Crystal record: Ni3PdInBi (P-6m2)

This crystal was modelled from Ni3CuInBi (P-6m2; itself made from Ni2In by substitution) by replacing Cu by Pd.

Structure relaxed by r2SCAN in our DFT code. Relaxed separately: the hybrid HSE06 (our DFT code), PBEsol (our DFT code) and the hybrid HISS+SOC (our DFT code).

Computing times, on virtual CPUs of a shared AMD EPYC server
Method | k-points | One run
r2SCAN (our DFT code) | 9×9×7 | 59 s on 1 CPU
r2SCAN (GPAW) | 9×9×7 | not given
PBEsol (our DFT code) | 9×9×7 | 35 s on 1 CPU
OFR2 (VASP) | 9×9×7 | not given
r2SCAN (our DFT code, second run) | 9×9×7 | 38 s on 1 CPU
HSE06 (our DFT code) | 7×7×6 | 60 s on 4 CPUs
HISS+SOC (our DFT code) | 7×7×6 | 2.8 min on 12 CPUs
One run is the wall time to compute the 6-atom cell from scratch, at fixed geometry with those k-points, plus any analysis of its bands, orbitals and charges, which differs between methods.

A machine-learned potential finds that this structure, once disturbed, distorts and gains at least 58 meV per atom. The properties listed below are for a state with no moment on Ni. HSE06 tends to make a metal's bands too wide and its moments too large, so a GGA is often nearer to measurement. HISS+SOC tends to make a metal's bands too wide and its moments too large, so a GGA is often nearer to measurement. HISS is a doubly range-separated hybrid on PBE, with exact exchange only at middle range. The density of states is a broadened average over interpolated bands, and can be 20% or more from the value at the Fermi level itself.

The crystal is hexagonal (P-6m2). Its primitive cell in fractional coordinates:
a, b, c = 4.465, 4.465, 5.378 Å; α, β, γ = 90°, 90°, 120°
Ni 0 0 0.2309
Ni 0 0 0.7691
Ni 0.3333 0.6667 0
Pd 0.6667 0.3333 0.5
In 0.6667 0.3333 0
Bi 0.3333 0.6667 0.5

At 0 K, PBEsol finds it unstable against strain. In r2SCAN it is unstable against its elements.

Method | Formation energy (eV/atom) | Volume per atom (Å³) | Density of states at E_F (states/eV per atom) | Highest phonon at Γ (cm⁻¹)
r2SCAN | 0.102 | 15.48 | 0.72 | n/a
HSE06 | −0.018 | 15.37 | 0.49 | 214
PBEsol | 0.051 | 15.23 | 0.76 | 213
HISS+SOC | n/a | 15.14 | 0.42 | n/a

It has no band gap in r2SCAN, and the states at the Fermi level are mainly Ni d. It has none in HSE06 or HISS+SOC either.